Crystal record: Sn3Si3C4Ge2 (P3m1)

The starting structure is that of SiC (P6_3mc), with 1/2 of the Si replaced by Sn and 1/3 of the C replaced by Ge in one ordered arrangement.

How was it computed?
The geometry is from PBE (VASP, 520 eV cutoff) under symmetry constraints. Values from the machine-learned potential PET-MAD-S 1.6 follow a separate relaxation.

Computing times, on virtual CPUs of a shared server
Method | k-points | One run
PBE (VASP) | 12×12×2 | 3 min on 4 CPUs
rSCAN (VASP) | 12×12×2 | 22 min on 2 CPUs
PET-MAD-S 1.6 | n/a | under 1 s on 1 CPU
One run is the wall time to compute the 12-atom cell from scratch, at fixed geometry with those k-points, plus any analysis of its bands, orbitals and charges, which differs between methods.

A machine-learned potential finds that this structure, once disturbed, distorts and gains at least 25 meV per atom. The density of states is a broadened average over interpolated bands, and can be 20% or more from the value at the Fermi level itself. The formation energy's elemental references include diamond-cubic C. The k-mesh alone can make changes of about 3% in the density of states, so its trend here is hardly resolved.

Where are the atoms?
The crystal is trigonal (P3m1). Its primitive cell in POSCAR format:
Sn3Si3C4Ge2
1.0
3.3509 0 0
-1.6754 2.9019 0
0 0 20.6678
C Si Ge Sn
4 3 2 3
Direct
0.6667 0.3333 0.0821
0.3333 0.6667 0.6675
0.3333 0.6667 0.9326
0.6667 0.3333 0.7863
0.3333 0.6667 0.1098
0.3333 0.6667 0.5756
0.6667 0.3333 0.6962
0.3333 0.6667 0.2305
0.6667 0.3333 0.5062
0.6667 0.3333 0.361
0.3333 0.6667 0.8281
0.6667 0.3333 0.9742

What does the calculation predict?
Formation energy (eV/atom): PBE gives 0.445, PET-MAD-S 1.6 gives 0.474
Volume per atom (Å³): PBE gives 16.75, PET-MAD-S 1.6 gives 16.33
Density of states within 0.4 eV of E_F (states/eV per atom): PBE gives 0.14

It has no band gap in PBE.

What is known of its stability?
At 0 K, PET-MAD-S 1.6 finds it unstable against strain. In PBE it is unstable against its elements.